Relaxed structures: BaIrGe3

In BaIrGe3, one Ge atom in 15 (4-fold site) was replaced by As or Pb. All runs used one cell of 25 atoms, in which the atoms and the lattice relaxed.

BaIrGe3 (I4mm), relaxed in r2SCAN (our DFT code):
{"group": "I4mm", "cell": {"a": 4.563, "c": 10.234}, "sites": [["Ba", "2a", 0, 0, 0.0002], ["Ge", "2a", 0, 0, 0.5889], ["Ge", "4b", 0, 0.5, 0.2473], ["Ir", "2a", 0, 0, 0.3486]]}

BaIrGe3 (I4mm), relaxed in PBEsol (our DFT code):
{"group": "I4mm", "cell": {"a": 4.519, "c": 10.173}, "sites": [["Ba", "2a", 0, 0, 0.0004], ["Ge", "2a", 0, 0, 0.5892], ["Ge", "4b", 0, 0.5, 0.2468], ["Ir", "2a", 0, 0, 0.3491]]}

BaIrGe3 (I4mm), relaxed in SG4 (VASP):
{"group": "I4mm", "cell": {"a": 4.507, "c": 10.161}, "sites": [["Ba", "2a", 0, 0, 0.0002], ["Ge", "2a", 0, 0, 0.5897], ["Ge", "4b", 0, 0.5, 0.2465], ["Ir", "2a", 0, 0, 0.3494]]}

BaIrGe3 (I4mm), relaxed in r2SCAN+rVV10 (our DFT code):
{"group": "I4mm", "cell": {"a": 4.543, "c": 10.192}, "sites": [["Ba", "2a", 0, 0, 0], ["Ge", "2a", 0, 0, 0.5894], ["Ge", "4b", 0, 0.5, 0.2471], ["Ir", "2a", 0, 0, 0.3489]]}

BaIrGe3 (I4mm), relaxed in HSE06 (our DFT code):
{"group": "I4mm", "cell": {"a": 4.54, "c": 10.234}, "sites": [["Ba", "2a", 0, 0, 0.0009], ["Ge", "2a", 0, 0, 0.5875], ["Ge", "4b", 0, 0.5, 0.2478], ["Ir", "2a", 0, 0, 0.3485]]}

BaIrGe3 (I4mm), relaxed in optB88-vdW (CP2K):
{"group": "I4mm", "cell": {"a": 4.659, "c": 10.421}, "sites": [["Ba", "2a", 0, 0, 0.0004], ["Ge", "2a", 0, 0, 0.5856], ["Ge", "4b", 0, 0.5, 0.249], ["Ir", "2a", 0, 0, 0.3485]]}

As substituting for Ge (4-fold site) in BaIrGe3 (I4mm), 1 in 15, relaxed in r2SCAN (our DFT code):
25
Lattice="2.2829 -6.828 5.1171 -2.2829 6.828 5.1171 -6.8548 -2.278 -5.1171" pbc="T T T"
Ge -4.587 -2.301 -2.592
Ge -6.87 -0.003 -2.586
Ba -4.571 -4.554 0.007
Ba -4.562 0.006 -0.01
Ge -6.8 -2.275 0.92
Ge -2.284 -2.273 0.902
Ge -6.854 2.274 0.913
Ge -2.299 -4.522 2.525
Ge -4.554 -2.276 2.531
Ge -0.009 -2.277 2.537
Ge -6.837 0.022 2.526
Ge -2.285 -0.001 2.533
Ge -4.561 2.276 2.537
Ir -4.571 -4.554 3.574
Ir 0.001 -4.56 3.552
Ir -4.562 -0.001 3.577
Ir -0.007 -0.001 3.577
Ir -4.571 4.559 3.552
Ba -2.282 -2.266 5.139
Ba -2.287 2.264 5.139
Ba -2.291 6.82 5.107
Ge -0.003 -4.557 6.019
Ge -4.624 -0.004 6.037
Ge 0.012 -2.307 7.643
As -2.285 -0.001 7.636

As substituting for Ge (4-fold site) in BaIrGe3 (I4mm), 1 in 15, relaxed in PBEsol (our DFT code):
25
Lattice="2.2599 -6.7624 5.0895 -2.2599 6.7624 5.0895 -6.7857 -2.2561 -5.0895" pbc="T T T"
Ge -4.54 -2.275 -2.581
Ge -6.801 -0.004 -2.574
Ba -4.525 -4.51 0.009
Ba -4.518 0.005 -0.005
Ge -6.736 -2.255 0.919
Ge -2.26 -2.25 0.898
Ge -6.785 2.253 0.91
Ge -2.274 -4.485 2.507
Ge -4.508 -2.253 2.515
Ge -0.009 -2.257 2.517
Ge -6.769 0.018 2.509
Ge -2.262 -0.001 2.512
Ge -4.515 2.255 2.517
Ir 0.001 -4.522 3.538
Ir -4.525 4.521 3.538
Ir -4.525 -4.51 3.56
Ir -4.516 0 3.564
Ir -0.008 -0.001 3.564
Ba -2.259 -2.246 5.111
Ba -2.264 2.245 5.111
Ba -2.266 6.756 5.085
Ge -0.004 -4.513 5.987
Ge -4.574 -0.002 6.008
Ge 0.011 -2.279 7.596
As -2.262 -0.001 7.586

As substituting for Ge (4-fold site) in BaIrGe3 (I4mm), 1 in 15, relaxed in SG4 (VASP):
25
Lattice="2.2541 -6.745 5.082 -2.2541 6.745 5.082 -6.7677 -2.2501 -5.082" pbc="T T T"
Ge -4.528 -2.268 -2.58
Ge -6.784 -0.003 -2.573
Ba -4.513 -4.498 0.007
Ba -4.506 0.004 -0.007
Ge -6.719 -2.249 0.924
Ge -2.253 -2.244 0.901
Ge -6.767 2.247 0.916
Ge -2.268 -4.474 2.5
Ge -0.009 -2.25 2.51
Ge -4.495 -2.248 2.509
Ge -6.751 0.017 2.502
Ge -2.256 -0.001 2.504
Ge -4.503 2.249 2.51
Ir 0.001 -4.51 3.535
Ir -4.512 4.509 3.535
Ir -4.513 -4.498 3.559
Ir -4.504 0 3.563
Ir -0.008 -0.001 3.563
Ba -2.253 -2.24 5.101
Ba -2.258 2.239 5.101
Ba -2.259 6.739 5.075
Ge -0.005 -4.502 5.983
Ge -4.56 -0.002 6.006
Ge 0.011 -2.272 7.582
As -2.256 -0.001 7.571

As substituting for Ge (4-fold site) in BaIrGe3 (I4mm), 1 in 15, relaxed in r2SCAN+rVV10 (our DFT code):
25
Lattice="2.2717 -6.8031 5.097 -2.2717 6.8031 5.097 -6.8195 -2.2692 -5.097" pbc="T T T"
Ge -4.565 -2.292 -2.585
Ge -6.836 -0.003 -2.575
Ba -4.547 -4.537 0.004
Ba -4.539 0.006 -0.012
Ge -6.767 -2.267 0.923
Ge -2.271 -2.264 0.902
Ge -6.819 2.266 0.915
Ge -2.287 -4.506 2.511
Ge -4.53 -2.267 2.522
Ge -0.009 -2.268 2.525
Ge -6.801 0.022 2.512
Ge -2.273 0 2.517
Ge -4.537 2.267 2.525
Ir 0.002 -4.543 3.54
Ir -4.548 4.542 3.54
Ir -4.547 -4.537 3.563
Ir -4.538 0 3.567
Ir -0.008 -0.001 3.567
Ba -2.27 -2.257 5.116
Ba -2.276 2.257 5.116
Ge -0.003 -4.54 5.999
Ge -4.599 -0.003 6.02
Ge 0.013 -2.298 7.608
As -2.273 0 7.605
Ba -0.007 -0.007 10.182

As substituting for Ge (4-fold site) in BaIrGe3 (I4mm), 1 in 15, relaxed in HSE06 (our DFT code):
25
Lattice="2.27 -6.7913 5.1199 -2.27 6.7913 5.1199 -6.8145 -2.2652 -5.1199" pbc="T T T"
Ge -4.56 -2.285 -2.589
Ge -6.83 -0.002 -2.581
Ba -4.544 -4.529 0.014
Ba -4.536 0.005 -0.001
Ba -0.007 -0.005 -0.001
Ge -6.763 -2.266 0.908
Ge -2.266 -2.261 0.887
Ge -6.814 2.263 0.902
Ge -2.286 -4.504 2.529
Ge -4.527 -2.265 2.539
Ge -0.009 -2.266 2.543
Ge -6.797 0.019 2.531
Ge -2.271 0 2.538
Ge -4.534 2.265 2.543
Ir -4.544 -4.529 3.578
Ir 0 -4.543 3.551
Ir -4.535 -0.001 3.58
Ir -0.007 0 3.58
Ir -4.543 4.542 3.551
Ba -2.269 -2.254 5.148
Ba -2.273 2.254 5.148
Ge -0.007 -4.531 6.007
Ge -4.594 -0.001 6.028
Ge 0.013 -2.288 7.649
As -2.271 0 7.636

Pb substituting for Ge (4-fold site) in BaIrGe3 (I4mm), 1 in 15, relaxed in r2SCAN (our DFT code):
25
Lattice="2.2809 -6.9701 5.1532 -2.2809 6.9701 5.1532 -6.8439 -2.3238 -5.1532" pbc="T T T"
Ge -4.548 -2.386 -2.582
Ge -6.83 0.01 -2.606
Ir -6.832 -2.302 -1.586
Ba -4.563 -4.647 0.023
Ba -4.566 0.018 0.021
Ba 0.003 -0.018 0.021
Ge -6.759 -2.308 0.844
Ge -2.294 -2.341 0.934
Ge -6.844 2.323 0.891
Ge -4.577 -2.334 2.547
Ge 0.005 -2.267 2.534
Ge -4.567 2.267 2.534
Ge -2.277 -4.583 2.579
Ge -2.281 0 2.559
Ge -6.859 0.062 2.572
Ir -4.563 -4.647 3.584
Ir 0 -4.48 3.649
Ir -4.574 -0.022 3.567
Ir -4.562 4.48 3.649
Ba -2.282 -2.335 5.145
Ba -2.281 2.335 5.145
Ge -4.647 -0.016 5.997
Ge 0.012 -4.63 6.087
Ge -0.005 -2.387 7.732
Pb -2.281 0 7.669

Pb substituting for Ge (4-fold site) in BaIrGe3 (I4mm), 1 in 15, relaxed in PBEsol (our DFT code):
25
Lattice="2.2614 -6.8926 5.1225 -2.2614 6.8926 5.1225 -6.7851 -2.2978 -5.1225" pbc="T T T"
Ge -4.509 -2.352 -2.575
Ge -6.771 0.01 -2.59
Ir -6.775 -2.275 -1.57
Ba -4.524 -4.595 0.02
Ba -4.528 0.015 0.025
Ba 0.005 -0.015 0.025
Ge -6.697 -2.288 0.851
Ge -2.271 -2.308 0.933
Ge -6.785 2.297 0.89
Ge -4.537 -2.308 2.532
Ge 0.006 -2.241 2.512
Ge -2.262 0 2.536
Ge -6.799 0.054 2.547
Ge -4.53 2.241 2.512
Ge -2.257 -4.545 2.553
Ir -4.524 -4.595 3.568
Ir -0.001 -4.434 3.631
Ir -4.534 -0.023 3.552
Ir -4.523 4.434 3.631
Ba -2.262 -2.31 5.111
Ba -2.261 2.31 5.111
Ge -4.612 -0.01 5.973
Ge 0.009 -4.585 6.055
Pb -2.262 0 7.623
Ge -0.005 -2.348 7.676

Pb substituting for Ge (4-fold site) in BaIrGe3 (I4mm), 1 in 15, relaxed in SG4 (VASP):
25
Lattice="2.2559 -6.8733 5.1146 -2.2559 6.8733 5.1146 -6.768 -2.2912 -5.1146" pbc="T T T"
Ge -4.498 -2.343 -2.576
Ge -6.755 0.01 -2.588
Ir -6.758 -2.269 -1.565
Ba -4.512 -4.582 0.016
Ba -4.517 0.015 0.023
Ba 0.005 -0.015 0.023
Ge -6.677 -2.283 0.856
Ge -2.265 -2.3 0.938
Ge -6.768 2.291 0.893
Ge -2.251 -4.536 2.545
Ge -4.525 -2.302 2.527
Ge 0.008 -2.236 2.505
Ge -2.256 0 2.528
Ge -6.782 0.052 2.539
Ge -4.52 2.236 2.505
Ir -4.522 -0.022 3.549
Ir -4.512 -4.582 3.564
Ir -0.001 -4.424 3.629
Ir -4.511 4.424 3.629
Ba -2.256 -2.303 5.099
Ba -2.256 2.303 5.099
Ge -4.603 -0.009 5.971
Ge 0.009 -4.573 6.053
Pb -2.256 0 7.611
Ge -0.005 -2.338 7.659

Pb substituting for Ge (4-fold site) in BaIrGe3 (I4mm), 1 in 15, relaxed in r2SCAN+rVV10 (our DFT code):
25
Lattice="2.2713 -6.9339 5.1337 -2.2713 6.9339 5.1337 -6.8149 -2.3116 -5.1337" pbc="T T T"
Ge -4.529 -2.37 -2.577
Ge -6.802 0.009 -2.597
Ir -6.803 -2.291 -1.576
Ba -4.543 -4.623 0.019
Ba -4.546 0.017 0.018
Ba 0.003 -0.017 0.018
Ge -6.728 -2.298 0.849
Ge -2.283 -2.325 0.935
Ge -6.815 2.311 0.892
Ge -4.556 -2.321 2.536
Ge 0.005 -2.256 2.521
Ge -2.272 0 2.546
Ge -4.548 2.256 2.521
Ge -2.267 -4.564 2.564
Ge -6.829 0.058 2.557
Ir -4.543 -4.623 3.573
Ir 0 -4.46 3.637
Ir -4.555 -0.021 3.558
Ir -4.543 4.46 3.637
Ba -2.272 -2.322 5.123
Ba -2.271 2.322 5.123
Ge -4.63 -0.014 5.983
Ge 0.011 -4.609 6.069
Pb -2.272 0 7.639
Ge -0.005 -2.37 7.698

Pb substituting for Ge (4-fold site) in BaIrGe3 (I4mm), 1 in 15, relaxed in HSE06 (our DFT code):
25
Lattice="2.2703 -6.9338 5.1526 -2.2703 6.9338 5.1526 -6.8117 -2.3115 -5.1526" pbc="T T T"
Ge -4.527 -2.372 -2.578
Ge -6.796 0.009 -2.6
Ir -6.8 -2.291 -1.587
Ba -4.541 -4.623 0.028
Ba -4.543 0.018 0.028
Ba 0.002 -0.018 0.028
Ge -6.728 -2.294 0.833
Ge -2.281 -2.329 0.92
Ge -6.812 2.311 0.877
Ge 0.005 -2.258 2.541
Ge -4.546 2.257 2.541
Ge -2.267 -4.559 2.583
Ge -4.557 -2.321 2.552
Ge -2.271 0 2.563
Ge -6.826 0.061 2.575
Ir -4.541 -4.623 3.582
Ir -0.001 -4.465 3.645
Ir -4.553 -0.021 3.566
Ir -4.54 4.465 3.645
Ba -2.271 -2.323 5.149
Ba -2.27 2.323 5.149
Ge -4.625 -0.017 5.985
Ge 0.011 -4.605 6.073
Ge -0.004 -2.375 7.735
Pb -2.271 0 7.669

Pb substituting for Ge (4-fold site) in BaIrGe3 (I4mm), 1 in 15, relaxed in optB88-vdW (CP2K):
25
Lattice="2.3263 -7.1303 5.2617 -2.3263 7.1303 5.2617 -6.9805 -2.3773 -5.2617" pbc="T T T"
Ba -6.97 -2.395 -5.229
Ge -4.635 -2.44 -2.612
Ge -6.952 0.009 -2.644
Ir -6.969 -2.354 -1.624
Ba -4.654 -4.754 0.028
Ba -4.664 0.017 0.033
Ge -6.908 -2.365 0.819
Ge -2.341 -2.397 0.916
Ge -6.98 2.376 0.868
Ge -4.682 -2.387 2.618
Ge 0.005 -2.317 2.604
Ge -2.327 0 2.634
Ge -6.999 0.062 2.65
Ge -4.658 2.317 2.604
Ge -2.321 -4.688 2.654
Ir -4.666 -0.024 3.638
Ir -4.654 -4.754 3.659
Ir -0.001 -4.572 3.726
Ir -4.652 4.572 3.726
Ba -2.329 -2.392 5.249
Ba -2.324 2.392 5.249
Ge -4.726 -0.012 6.081
Ge 0.014 -4.734 6.177
Pb -2.327 0 7.842
Ge -0.006 -2.443 7.915
